Relaxed structures: Fe2ZnAl

Films of Fe2ZnAl with (100) faces were cut to different thicknesses. Each has the bulk's composition, and bare surfaces. The in-plane lattice was held at the bulk's, and all atoms relaxed.

Fe2ZnAl (I-4m2), spin-polarized, relaxed in PBEsol:
{"group": "I-4m2", "cell": {"a": 3.616, "c": 7.427}, "sites": [["Al", "2c", 0, 0.5, 0.25], ["Fe", "2a", 0, 0, 0], ["Fe", "2d", 0, 0.5, 0.75], ["Zn", "2b", 0, 0, 0.5]]}

Fe2ZnAl (I-4m2), spin-polarized, relaxed in r2SCAN+rVV10:
{"group": "I-4m2", "cell": {"a": 3.627, "c": 7.652}, "sites": [["Al", "2c", 0, 0.5, 0.25], ["Fe", "2a", 0, 0, 0], ["Fe", "2d", 0, 0.5, 0.75], ["Zn", "2b", 0, 0, 0.5]]}

The (100) surface of Fe2ZnAl (I-4m2), 3.6 Å film, spin-polarized, relaxed in r2SCAN:
8
Lattice="3.6387 0 0 0 7.6761 0 0 0 14.8063" pbc="T T F"
Zn 1.819 0.96 5.712
Al 0 4.798 6.573
Fe 0 2.272 6.958
Fe 0 7.324 6.958
Fe 1.819 3.486 7.848
Fe 1.819 6.11 7.848
Al 1.819 0.96 8.233
Zn 0 4.798 9.094

The (100) surface of Fe2ZnAl (I-4m2), 3.6 Å film, spin-polarized, relaxed in PBEsol:
8
Lattice="3.6164 0 0 0 7.4268 0 0 0 14.8063" pbc="T T F"
Zn 1.808 0.928 6.092
Al 0 4.642 6.21
Fe 0 2.152 7.378
Fe 1.808 3.418 7.428
Fe 1.808 5.865 7.428
Fe 0 7.132 7.378
Al 1.808 0.928 8.597
Zn 0 4.642 8.714

The (100) surface of Fe2ZnAl (I-4m2), 3.6 Å film, spin-polarized, relaxed in r2SCAN+rVV10:
8
Lattice="3.6272 0 0 0 7.6516 0 0 0 14.8063" pbc="T T F"
Zn 1.814 0.956 5.717
Al 0 4.782 6.562
Fe 0 2.263 6.958
Fe 0 7.301 6.958
Fe 1.814 3.476 7.848
Fe 1.814 6.089 7.848
Al 1.814 0.956 8.245
Zn 0 4.782 9.089

The (100) surface of Fe2ZnAl (I-4m2), 5.4 Å film, spin-polarized, relaxed in r2SCAN:
12
Lattice="3.6387 0 0 0 7.6761 0 0 0 16.6125" pbc="T T F"
Zn 1.819 0.033 6.431
Al 0 5.721 6.44
Fe 1.819 3.832 6.528
Fe 0 1.939 6.595
Al 1.819 1.88 8.306
Zn 0 3.897 8.306
Fe 1.819 5.807 8.306
Fe 0 7.586 8.306
Fe 0 1.939 10.017
Fe 1.819 3.832 10.085
Zn 1.819 0.033 10.181
Al 0 5.721 10.172

The (100) surface of Fe2ZnAl (I-4m2), 5.4 Å film, spin-polarized, relaxed in PBEsol:
12
Lattice="3.6164 0 0 0 7.4268 0 0 0 16.6125" pbc="T T F"
Zn 1.808 0.052 6.416
Al 0 5.519 6.446
Fe 0 1.876 6.621
Fe 1.808 3.694 6.608
Al 1.808 1.805 8.306
Zn 0 3.768 8.306
Fe 1.808 5.648 8.306
Fe 0 7.343 8.306
Fe 0 1.876 9.991
Fe 1.808 3.694 10.005
Zn 1.808 0.052 10.196
Al 0 5.519 10.166

The (100) surface of Fe2ZnAl (I-4m2), 5.4 Å film, spin-polarized, relaxed in r2SCAN+rVV10:
12
Lattice="3.6272 0 0 0 7.6516 0 0 0 16.6125" pbc="T T F"
Zn 1.814 0.034 6.431
Al 0 5.703 6.433
Fe 1.814 3.816 6.529
Fe 0 1.934 6.592
Al 1.814 1.872 8.306
Zn 0 3.887 8.306
Fe 1.814 5.79 8.306
Fe 0 7.561 8.306
Fe 0 1.934 10.021
Fe 1.814 3.816 10.083
Zn 1.814 0.034 10.181
Al 0 5.703 10.18

The (100) surface of Fe2ZnAl (I-4m2), 7.2 Å film, spin-polarized, relaxed in r2SCAN:
16
Lattice="3.6387 0 0 0 7.6761 0 0 0 18.4188" pbc="T T F"
Zn 1.819 0.04 6.402
Al 0 5.696 6.436
Fe 1.819 3.825 6.517
Fe 0 1.951 6.573
Fe 0 7.636 8.248
Al 1.819 1.907 8.307
Zn 0 3.866 8.334
Fe 1.819 5.782 8.304
Zn 1.819 0.028 10.084
Fe 0 1.944 10.114
Al 0 5.745 10.112
Fe 1.819 3.798 10.171
Fe 1.819 5.789 11.846
Fe 0 7.663 11.902
Al 1.819 1.858 11.983
Zn 0 3.879 12.017

The (100) surface of Fe2ZnAl (I-4m2), 7.2 Å film, spin-polarized, relaxed in PBEsol:
16
Lattice="3.6164 0 0 0 7.4268 0 0 0 18.4188" pbc="T T F"
Zn 1.808 0.069 6.411
Al 0 5.483 6.45
Fe 0 1.901 6.611
Fe 1.808 3.672 6.602
Fe 0 7.406 8.246
Al 1.808 1.855 8.345
Fe 1.808 5.594 8.266
Zn 0 3.728 8.366
Zn 1.808 0.014 10.053
Al 0 5.569 10.074
Fe 0 1.881 10.153
Fe 1.808 3.692 10.173
Fe 1.808 5.614 11.808
Fe 0 7.385 11.817
Al 1.808 1.77 11.969
Zn 0 3.783 12.008

The (100) surface of Fe2ZnAl (I-4m2), 7.2 Å film, spin-polarized, relaxed in r2SCAN+rVV10:
16
Lattice="3.6272 0 0 0 7.6516 0 0 0 18.4188" pbc="T T F"
Zn 1.814 0.044 6.406
Al 0 5.681 6.432
Fe 1.814 3.811 6.527
Fe 0 1.94 6.57
Al 1.814 1.9 8.31
Zn 0 3.853 8.334
Fe 1.814 5.767 8.302
Fe 0 7.61 8.255
Zn 1.814 0.027 10.085
Fe 0 1.941 10.117
Al 0 5.726 10.109
Fe 1.814 3.784 10.163
Fe 1.814 5.766 11.848
Fe 0 7.637 11.892
Al 1.814 1.855 11.987
Zn 0 3.87 12.013
